Relaxed structures: Rb2O

In Rb2O, a fraction x of the Rb atoms was replaced by Cs. Every composition used one cell of 12 atoms with 8 of these sites, and the atoms and the lattice relaxed.

Cs2O (Fm-3m), relaxed in PBEsol (VASP):
{"group": "Fm-3m", "cell": {"a": 7.082}, "sites": [["Cs", "8c", 0.25, 0.25, 0.25], ["O", "4a", 0, 0, 0]]}
